Relaxed structures: RuAl5

The amount of Si in RuAl5 was varied, by putting it in place of one Al atom (2-fold site) in cells of 48 and 12 atoms. In each cell the atoms and the lattice relaxed.

RuAl5 (I4/mcm), relaxed in LAK (VASP):
{"group": "I4/mcm", "cell": {"a": 6.408, "c": 9.727}, "sites": [["Al", "4c", 0, 0, 0], ["Al", "16l", 0.1534, 0.3466, 0.3539], ["Ru", "4a", 0, 0, 0.25]]}

RuAl5 (I4/mcm), relaxed in HSE06 (our DFT code):
{"group": "I4/mcm", "cell": {"a": 6.387, "c": 9.685}, "sites": [["Al", "4c", 0, 0, 0], ["Al", "16l", 0.1546, 0.3454, 0.3531], ["Ru", "4a", 0, 0, 0.25]]}

RuAl5 (I4/mcm), relaxed in HSE03 (our DFT code):
{"group": "I4/mcm", "cell": {"a": 6.384, "c": 9.704}, "sites": [["Al", "4c", 0, 0, 0], ["Al", "16l", 0.1547, 0.3453, 0.3535], ["Ru", "4a", 0, 0, 0.25]]}

Si substituting for Al (2-fold site) in RuAl5 (I4/mcm), 2.5% Si, relaxed in r2SCAN (our DFT code):
{"group": "I4/m", "cell": {"a": 9.052, "c": 19.305}, "sites": [["Al", "2b", 0, 0, 0.5], ["Al", "4c", 0, 0.5, 0], ["Al", "4d", 0, 0.5, 0.25], ["Al", "4e", 0, 0, 0.2478], ["Al", "16i", 0.0935, 0.2497, 0.4263], ["Al", "16i", 0.0942, 0.7509, 0.1753], ["Al", "16i", 0.0973, 0.7507, 0.3219], ["Al", "16i", 0.0987, 0.2527, 0.0719], ["Ru", "4e", 0, 0, 0.1193], ["Ru", "4e", 0, 0, 0.3739], ["Ru", "8g", 0, 0.5, 0.1254], ["Si", "2a", 0, 0, 0]]}

Si substituting for Al (2-fold site) in RuAl5 (I4/mcm), 2.5% Si, relaxed in PBEsol (our DFT code):
{"group": "I4/m", "cell": {"a": 8.988, "c": 19.405}, "sites": [["Al", "2b", 0, 0, 0.5], ["Al", "4c", 0, 0.5, 0], ["Al", "4d", 0, 0.5, 0.25], ["Al", "4e", 0, 0, 0.2479], ["Al", "16i", 0.0932, 0.2497, 0.4271], ["Al", "16i", 0.0935, 0.7507, 0.1761], ["Al", "16i", 0.0968, 0.7505, 0.3213], ["Al", "16i", 0.0979, 0.252, 0.0711], ["Ru", "4e", 0, 0, 0.1198], ["Ru", "4e", 0, 0, 0.3739], ["Ru", "8g", 0, 0.5, 0.1252], ["Si", "2a", 0, 0, 0]]}

Si substituting for Al (2-fold site) in RuAl5 (I4/mcm), 2.5% Si, relaxed in HSE06 (our DFT code):
{"group": "I4/m", "cell": {"a": 9.045, "c": 19.26}, "sites": [["Al", "2b", 0, 0, 0.5], ["Al", "4c", 0, 0.5, 0], ["Al", "4d", 0, 0.5, 0.25], ["Al", "4e", 0, 0, 0.2476], ["Al", "16i", 0.0926, 0.2497, 0.426], ["Al", "16i", 0.0937, 0.7509, 0.1749], ["Al", "16i", 0.097, 0.7508, 0.322], ["Al", "16i", 0.0986, 0.253, 0.0721], ["Ru", "4e", 0, 0, 0.1189], ["Ru", "4e", 0, 0, 0.3738], ["Ru", "8g", 0, 0.5, 0.1255], ["Si", "2a", 0, 0, 0]]}

Si substituting for Al (2-fold site) in RuAl5 (I4/mcm), 2.5% Si, relaxed in HSE03 (our DFT code):
{"group": "I4/m", "cell": {"a": 9.042, "c": 19.293}, "sites": [["Al", "2b", 0, 0, 0.5], ["Al", "4c", 0, 0.5, 0], ["Al", "4d", 0, 0.5, 0.25], ["Al", "4e", 0, 0, 0.2477], ["Al", "16i", 0.0927, 0.2497, 0.4263], ["Al", "16i", 0.0936, 0.7508, 0.1752], ["Al", "16i", 0.0968, 0.7508, 0.3218], ["Al", "16i", 0.0982, 0.2528, 0.0719], ["Ru", "4e", 0, 0, 0.1191], ["Ru", "4e", 0, 0, 0.3738], ["Ru", "8g", 0, 0.5, 0.1254], ["Si", "2a", 0, 0, 0]]}

Si substituting for Al (2-fold site) in RuAl5 (I4/mcm), 10% Si, relaxed in r2SCAN (our DFT code):
{"group": "I4/m", "cell": {"a": 6.425, "c": 9.502}, "sites": [["Al", "2b", 0, 0, 0.5], ["Al", "16i", 0.1507, 0.6572, 0.3552], ["Ru", "4e", 0, 0, 0.2408], ["Si", "2a", 0, 0, 0]]}

Si substituting for Al (2-fold site) in RuAl5 (I4/mcm), 10% Si, relaxed in PBEsol (our DFT code):
{"group": "I4/m", "cell": {"a": 6.381, "c": 9.547}, "sites": [["Al", "2b", 0, 0, 0.5], ["Al", "16i", 0.1525, 0.657, 0.3567], ["Ru", "4e", 0, 0, 0.2422], ["Si", "2a", 0, 0, 0]]}

Si substituting for Al (2-fold site) in RuAl5 (I4/mcm), 10% Si, relaxed in LAK (VASP):
{"group": "I4/m", "cell": {"a": 6.448, "c": 9.516}, "sites": [["Al", "2b", 0, 0, 0.5], ["Al", "16i", 0.1497, 0.657, 0.3553], ["Ru", "4e", 0, 0, 0.2401], ["Si", "2a", 0, 0, 0]]}

Si substituting for Al (2-fold site) in RuAl5 (I4/mcm), 10% Si, relaxed in HSE06 (our DFT code):
{"group": "I4/m", "cell": {"a": 6.424, "c": 9.472}, "sites": [["Al", "2b", 0, 0, 0.5], ["Al", "16i", 0.1511, 0.6579, 0.355], ["Ru", "4e", 0, 0, 0.2403], ["Si", "2a", 0, 0, 0]]}

Si substituting for Al (2-fold site) in RuAl5 (I4/mcm), 10% Si, relaxed in HSE03 (our DFT code):
{"group": "I4/m", "cell": {"a": 6.421, "c": 9.49}, "sites": [["Al", "2b", 0, 0, 0.5], ["Al", "16i", 0.1515, 0.6578, 0.3553], ["Ru", "4e", 0, 0, 0.2407], ["Si", "2a", 0, 0, 0]]}
